Pb2Be2S3Se (R3m)

This crystal was derived from Pb2Zn2S3Se (R3m; itself made from Pb4S3Se by substitution) by replacing Zn by Be.

We optimised the atoms and lattice with plane-wave PBEsol in VASP, keeping the symmetry. We then ran evGW@r2SCAN (VASP) on the result. For comparison we relaxed it with the machine-learned potential MACE-MPA-0+D3(BJ).

Computing times, on virtual CPUs of a shared Intel Xeon server
Method | k-points | One run
PBEsol (VASP) | 8×8×8 | 2.6 min on 1 CPU
r2SCAN (VASP) | 8×8×8 | 7.7 min on 2 CPUs
HSE06 (VASP) | 4×4×4 | 4.1 min on 16 CPUs
evGW@r2SCAN (VASP) | 3×3×3 | 25 min on 16 CPUs
MACE-MPA-0+D3(BJ) | n/a | under 1 s on 1 CPU
One run is the wall time to compute the 8-atom cell from scratch, at fixed geometry with those k-points, plus any analysis of its bands, orbitals and charges, which differs between methods.

The cell's proportions changed by 36% as it relaxed. A machine-learned potential finds that this structure, once disturbed, distorts and gains at least 66 meV per atom. The evGW@r2SCAN gap is rough, as its basis and k-mesh aren't fully converged. evGW@r2SCAN tends to overestimate gaps. Spin-orbit coupling is left out of the properties listed below, though the crystal holds Pb. The formation energy's elemental references include the S8 molecule.

Property | PBEsol | evGW@r2SCAN | MACE-MPA-0+D3(BJ)
Band gap (eV) | 0.64 | 1.37 | n/a
Formation energy (eV/atom) | −0.477 | n/a | −0.502
Volume per atom (Å³) | 23.43 | n/a | 20.75
Bulk modulus (GPa) | n/a | n/a | 34

In PBEsol the gap is indirect; the valence edge is mainly Se p; the conduction edge is mainly Pb p and Se p.

At 0 K, MACE-MPA-0+D3(BJ) finds no imaginary vibration in a supercell of 32 atoms.

data_Pb2Be2S3Se
_symmetry_space_group_name_H-M 'R3m'
_symmetry_Int_Tables_number 160
_cell_length_a 3.599
_cell_length_b 3.599
_cell_length_c 50.14
_cell_angle_alpha 90
_cell_angle_beta 90
_cell_angle_gamma 120
loop_
_atom_site_label
_atom_site_fract_x
_atom_site_fract_y
_atom_site_fract_z
S1 0 0 0.2271
S2 0 0 0.4976
S3 0 0 0.7295
Be1 0 0 0.8907
Be2 0 0 0.3929
Se1 0 0 0.9991
Pb1 0 0 0.1323
Pb2 0 0 0.6307